Relaxed structures: Ta2N

In Ta2N, one N atom in 9 (site 1 of 2) was replaced by F or Br. All runs used one cell of 27 atoms, in which the atoms and the lattice relaxed.

F substituting for N (site 1 of 2) in Ta2N (P-31m), 1 in 9, relaxed in r2SCAN:
{"group": "R-3m", "cell": {"a": 9.188, "c": 14.934}, "sites": [["F", "3a", 0, 0, 0], ["N", "6c", 0, 0, 0.3358], ["N", "18g", 0, 0.332, 0.5], ["Ta", "18h", 0.0959, 0.548, 0.5834], ["Ta", "18h", 0.1104, 0.2207, 0.2521], ["Ta", "18h", 0.111, 0.2219, 0.5834]]}

F substituting for N (site 1 of 2) in Ta2N (P-31m), 1 in 9, relaxed in PBEsol:
{"group": "R-3m", "cell": {"a": 9.145, "c": 14.864}, "sites": [["F", "3a", 0, 0, 0], ["N", "6c", 0, 0, 0.3353], ["N", "18g", 0, 0.3314, 0.5], ["Ta", "18h", 0.0963, 0.5482, 0.5831], ["Ta", "18h", 0.1105, 0.2209, 0.2516], ["Ta", "18h", 0.111, 0.2219, 0.5837]]}

F substituting for N (site 1 of 2) in Ta2N (P-31m), 1 in 9, relaxed in r2SCAN+SOC:
{"group": "R-3m", "cell": {"a": 9.188, "c": 14.917}, "sites": [["F", "3a", 0, 0, 0], ["N", "6c", 0, 0, 0.3358], ["N", "18g", 0, 0.3321, 0.5], ["Ta", "18h", 0.0959, 0.5479, 0.5834], ["Ta", "18h", 0.1104, 0.2208, 0.2521], ["Ta", "18h", 0.111, 0.222, 0.5834]]}

F substituting for N (site 1 of 2) in Ta2N (P-31m), 1 in 9, relaxed in HSE06:
{"group": "R-3m", "cell": {"a": 9.166, "c": 14.912}, "sites": [["F", "3a", 0, 0, 0], ["N", "6c", 0, 0, 0.3361], ["N", "18g", 0, 0.3324, 0.5], ["Ta", "18h", 0.096, 0.548, 0.5832], ["Ta", "18h", 0.1102, 0.2204, 0.252], ["Ta", "18h", 0.1109, 0.2219, 0.5831]]}

Br substituting for N (site 1 of 2) in Ta2N (P-31m), 1 in 9, relaxed in r2SCAN:
{"group": "R-3m", "cell": {"a": 9.349, "c": 14.961}, "sites": [["Br", "3a", 0, 0, 0], ["N", "6c", 0, 0, 0.3331], ["N", "18g", 0, 0.3242, 0.5], ["Ta", "18h", 0.0819, 0.541, 0.5806], ["Ta", "18h", 0.1094, 0.2187, 0.5847], ["Ta", "18h", 0.1104, 0.5552, 0.9183]]}

Br substituting for N (site 1 of 2) in Ta2N (P-31m), 1 in 9, relaxed in PBEsol:
{"group": "R-3m", "cell": {"a": 9.298, "c": 14.899}, "sites": [["Br", "3a", 0, 0, 0], ["N", "6c", 0, 0, 0.3327], ["N", "18g", 0, 0.3243, 0.5], ["Ta", "18h", 0.0829, 0.5415, 0.5803], ["Ta", "18h", 0.1092, 0.2185, 0.5847], ["Ta", "18h", 0.1104, 0.5552, 0.9177]]}

Br substituting for N (site 1 of 2) in Ta2N (P-31m), 1 in 9, relaxed in r2SCAN+SOC:
{"group": "R-3m", "cell": {"a": 9.345, "c": 14.956}, "sites": [["Br", "3a", 0, 0, 0], ["N", "6c", 0, 0, 0.3329], ["N", "18g", 0, 0.3241, 0.5], ["Ta", "18h", 0.0824, 0.5412, 0.5804], ["Ta", "18h", 0.1093, 0.2186, 0.5848], ["Ta", "18h", 0.1104, 0.5552, 0.9182]]}

Br substituting for N (site 1 of 2) in Ta2N (P-31m), 1 in 9, relaxed in HSE06:
{"group": "R-3m", "cell": {"a": 9.321, "c": 14.935}, "sites": [["Br", "3a", 0, 0, 0], ["N", "6c", 0, 0, 0.3332], ["N", "18g", 0, 0.3246, 0.5], ["Ta", "18h", 0.0841, 0.5421, 0.58], ["Ta", "18h", 0.1095, 0.219, 0.5847], ["Ta", "18h", 0.1105, 0.5552, 0.9181]]}
